Computed properties of CuRuSi2 (P4/mmm)

This crystal was built from RuAl (Pm-3m) by making a 3 + 3 superlattice of Ru and Cu (001) planes, then replacing Al by Si.

The geometry is from r2SCAN (VASP, 500 eV cutoff) under symmetry constraints. Values from PBEsol (Quantum ESPRESSO) and the machine-learned potential PET-OMat-S follow a separate relaxation.

Computing times, on virtual CPUs of a shared Intel Xeon server
Method | k-points | One run
r2SCAN (VASP) | 10×10×2 | not given
r2SCAN (GPAW) | 10×10×2 | 2.7 min on 8 CPUs
PBEsol (Quantum ESPRESSO) | 10×10×2 | not given
PET-OMat-S | n/a | under 1 s on 1 CPU
One run is the wall time to compute the 12-atom cell from scratch, at fixed geometry with those k-points, plus any analysis of its bands, orbitals and charges, which differs between methods.

A machine-learned potential finds that this structure, once disturbed, distorts and gains at least 47 meV per atom. The density of states is a broadened average over interpolated bands, and can be 20% or more from the value at the Fermi level itself.

The crystal is tetragonal (P4/mmm). Its primitive cell in extended XYZ format, in Å:
12
Lattice="2.9602 0 0 0 2.9602 0 0 0 17.3649" pbc="T T T"
Si 1.48 1.48 1.311
Si 1.48 1.48 4.477
Si 1.48 1.48 7.278
Si 1.48 1.48 10.139
Si 1.48 1.48 13.014
Si 1.48 1.48 15.875
Cu 0 0 17.268
Cu 0 0 2.894
Cu 0 0 5.885
Ru 0 0 8.658
Ru 0 0 11.577
Ru 0 0 14.495

At 0 K, PET-OMat-S finds it unstable against strain.

Formation energy (eV/atom): r2SCAN gives −0.093, PBEsol gives −0.214, PET-OMat-S gives −0.149
Volume per atom (Å³): r2SCAN gives 12.68, PBEsol gives 12.61, PET-OMat-S gives 13.02
Density of states within 0.4 eV of E_F (states/eV per atom): r2SCAN gives 0.37, PBEsol gives 0.37

It has no band gap in r2SCAN.